Relaxed structures: SrHgO2

The outermost plane of Hg on both faces of a (11-20) film of SrHgO2 was replaced by Mg, Zn or Cd. The film has 24 atoms in its cell. They relaxed, at the in-plane lattice that an earlier step gave it.

A (11-20) film of SrHgO2, about 12 Å thick, relaxed in PBEsol (VASP):
24
Lattice="6.6781 0 0 -2.1817 6.2409 0 0 0 22.5425" pbc="T T F"
O 1.193 0.223 6.572
Hg 2.975 1.04 6.574
O 4.758 1.857 6.572
Sr -1.454 4.161 6.639
Sr -0.364 1.04 8.3
O 0.023 3.513 8.399
Hg 1.885 4.161 8.417
O 3.747 4.808 8.399
O 1.109 0.395 10.29
Hg 2.975 1.04 10.282
O 4.842 1.685 10.29
Sr -1.454 4.161 10.359
Sr -0.364 1.04 12.183
O 0.018 3.516 12.253
Hg 1.885 4.161 12.261
O 3.751 4.806 12.253
O 1.114 0.393 14.143
Hg 2.975 1.04 14.126
O 4.837 1.688 14.143
Sr -1.454 4.161 14.243
Sr -0.364 1.04 15.903
O 0.102 3.344 15.971
Hg 1.885 4.161 15.968
O 3.667 4.977 15.971

A (11-20) film of SrHgO2, about 12 Å thick, with Mg for the outermost Hg, relaxed in PBEsol (VASP):
24
Lattice="6.6781 0 0 -2.1817 6.2409 0 0 0 22.307" pbc="T T F"
Mg 2.975 1.04 6.536
O 1.353 0.205 6.559
O 4.598 1.875 6.559
Sr -1.454 4.161 6.567
Sr -0.364 1.04 8.13
O 0.036 3.491 8.309
Hg 1.885 4.161 8.326
O 3.734 4.83 8.309
Hg 2.975 1.04 10.149
O 1.109 0.397 10.166
O 4.842 1.683 10.166
Sr -1.454 4.161 10.258
Sr -0.364 1.04 12.049
O 0.018 3.518 12.14
O 3.751 4.804 12.14
Hg 1.885 4.161 12.158
O 1.126 0.37 13.998
Hg 2.975 1.04 13.98
O 4.824 1.71 13.998
Sr -1.454 4.161 14.177
Sr -0.364 1.04 15.74
O 0.262 3.326 15.747
O 3.507 4.995 15.747
Mg 1.885 4.161 15.771

A (11-20) film of SrHgO2, about 12 Å thick, with Zn for the outermost Hg, relaxed in PBEsol (VASP):
24
Lattice="6.6781 0 0 -2.1817 6.2409 0 0 0 22.307" pbc="T T F"
O 1.426 0.214 6.61
Zn 2.975 1.04 6.608
O 4.524 1.866 6.61
Sr -1.454 4.161 6.556
Sr -0.364 1.04 8.179
O 0.031 3.487 8.277
Hg 1.885 4.161 8.287
O 3.739 4.834 8.277
Hg 2.975 1.04 10.149
O 1.105 0.4 10.177
O 4.846 1.68 10.177
Sr -1.454 4.161 10.243
Sr -0.364 1.04 12.064
O 0.014 3.521 12.13
O 3.755 4.801 12.13
Hg 1.885 4.161 12.158
O 1.121 0.367 14.03
Hg 2.975 1.04 14.02
O 4.83 1.714 14.03
Sr -1.454 4.161 14.127
O 0.336 3.335 15.697
Zn 1.885 4.161 15.699
O 3.434 4.986 15.697
Sr -0.364 1.04 15.751

A (11-20) film of SrHgO2, about 12 Å thick, with Cd for the outermost Hg, relaxed in PBEsol (VASP):
24
Lattice="6.6781 0 0 -2.1817 6.2409 0 0 0 22.307" pbc="T T F"
O 1.21 0.215 6.469
Cd 2.975 1.04 6.462
O 4.741 1.865 6.469
Sr -1.454 4.161 6.535
Sr -0.364 1.04 8.165
O 0.026 3.51 8.294
Hg 1.885 4.161 8.311
O 3.743 4.811 8.294
O 1.11 0.395 10.168
Hg 2.975 1.04 10.156
O 4.841 1.685 10.168
Sr -1.454 4.161 10.248
Sr -0.364 1.04 12.058
O 0.019 3.515 12.139
O 3.751 4.806 12.139
Hg 1.885 4.161 12.151
O 1.117 0.39 14.013
Hg 2.975 1.04 13.996
O 4.834 1.69 14.013
Sr -1.454 4.161 14.142
Sr -0.364 1.04 15.772
O 0.119 3.335 15.838
Cd 1.885 4.161 15.845
O 3.65 4.986 15.838
